Computed properties of NbSiC2 (P3m1)

The starting structure is that of SiC (P6_3mc), with 1/2 of the Si replaced by Nb in one ordered arrangement.

Structure relaxed by PBE in the program Quantum ESPRESSO. Relaxed separately: the machine-learned potential SevenNet-l3i5.

Computing times, on virtual CPUs of a shared server
Method | k-points | One run
PBE (Quantum ESPRESSO) | 13×13×7 | 1.9 min on 2 CPUs
SevenNet-l3i5 | n/a | under 1 s on 1 CPU
One run is the wall time to compute the 4-atom cell from scratch, at fixed geometry with those k-points, plus any analysis of its bands, orbitals and charges, which differs between methods.

The density of states is a broadened average over interpolated bands, and can be 20% or more from the value at the Fermi level itself. The formation energy's elemental references include diamond-cubic C. The Fermi velocity is from interpolated bands, which at times puts it 10 to 20% too low.

The crystal is trigonal (P3m1). Its primitive cell in fractional coordinates:
a, b, c = 3.218, 3.218, 5.549 Å; α, β, γ = 90°, 90°, 120°
C 0.3333 0.6667 0.8462
C 0.6667 0.3333 0.4012
Si 0.3333 0.6667 0.4963
Nb 0.6667 0.3333 0.0063

At 0 K, PBE in the program GPAW finds no imaginary vibration at the zone centre. In PBE it is unstable against its elements.

Property | PBE | SevenNet-l3i5
Formation energy (eV/atom) | 0.104 | 0.050
Volume per atom (Å³) | 12.44 | 12.39
Bulk modulus (GPa) | n/a | 192
Density of states at E_F (states/eV per atom) | 0.60 | n/a
Highest phonon at Γ (cm⁻¹) | n/a | 707
Mean Fermi velocity (10⁵ m/s) | 2.9 | n/a

It has no band gap in PBE, and the states at the Fermi level are mainly Nb d.